Relaxed structures: MnB2

In MnB2, every B atom was replaced by C or P. Each began in the structure of MnB2, and the atoms and the lattice relaxed within its symmetry.

MnP2 (P6/mmm), spin-polarized, not the ground state, unstable to distortion according to a learned potential, relaxed in LDA (VASP) (doubtful: it relaxed to a cell whose proportions differ from the given one's by over 8%):
{"group": "P6/mmm", "cell": {"a": 4.196, "c": 2.417}, "sites": [["Mn", "1a", 0, 0, 0], ["P", "2d", "1/3", "2/3", 0.5]]}

MnP2 (P6/mmm), spin-polarized, not the ground state, unstable to distortion according to a learned potential, relaxed in r2SCAN+rVV10 (our DFT code):
{"group": "P6/mmm", "cell": {"a": 4.34, "c": 2.7}, "sites": [["Mn", "1a", 0, 0, 0], ["P", "2d", "1/3", "2/3", 0.5]]}

MnP2 (P6/mmm), spin-polarized, not the ground state, unstable to distortion according to a learned potential, relaxed in HSE06 (our DFT code):
{"group": "P6/mmm", "cell": {"a": 4.432, "c": 2.668}, "sites": [["Mn", "1a", 0, 0, 0], ["P", "2d", "1/3", "2/3", 0.5]]}

MnC2 (P6/mmm), held on the lattice of MnB2, spin-polarized, relaxed in r2SCAN (our DFT code):
{"group": "P6/mmm", "cell": {"a": 3.005, "c": 3.02}, "sites": [["C", "2d", "1/3", "2/3", 0.5], ["Mn", "1a", 0, 0, 0]]}

MnC2 (P6/mmm), held on the lattice of MnB2, spin-polarized, relaxed in PBEsol (our DFT code):
{"group": "P6/mmm", "cell": {"a": 2.985, "c": 2.88}, "sites": [["C", "2d", "1/3", "2/3", 0.5], ["Mn", "1a", 0, 0, 0]]}

MnC2 (P6/mmm), held on the lattice of MnB2, spin-polarized, relaxed in LDA (VASP):
{"group": "P6/mmm", "cell": {"a": 2.964, "c": 2.845}, "sites": [["C", "2d", "1/3", "2/3", 0.5], ["Mn", "1a", 0, 0, 0]]}

MnC2 (P6/mmm), held on the lattice of MnB2, spin-polarized, relaxed in r2SCAN+rVV10 (our DFT code):
{"group": "P6/mmm", "cell": {"a": 3.002, "c": 3.008}, "sites": [["C", "2d", "1/3", "2/3", 0.5], ["Mn", "1a", 0, 0, 0]]}

MnC2 (P6/mmm), held on the lattice of MnB2, spin-polarized, relaxed in HSE06 (our DFT code):
{"group": "P6/mmm", "cell": {"a": 3.03, "c": 3.12}, "sites": [["C", "2d", "1/3", "2/3", 0.5], ["Mn", "1a", 0, 0, 0]]}
